Relaxed structures: ErAl2

In ErAl2, every Er atom was replaced by Ca or Sc. Each began in the structure of ErAl2, and the atoms and the lattice relaxed within its symmetry.

ScAl2 (Fd-3m), held on the lattice of ErAl2, relaxed in PBEsol (VASP):
{"group": "Fd-3m", "origin": 2, "cell": {"a": 7.792}, "sites": [["Al", "16d", 0, 0, 0.5], ["Sc", "8a", 0.125, 0.125, 0.125]]}
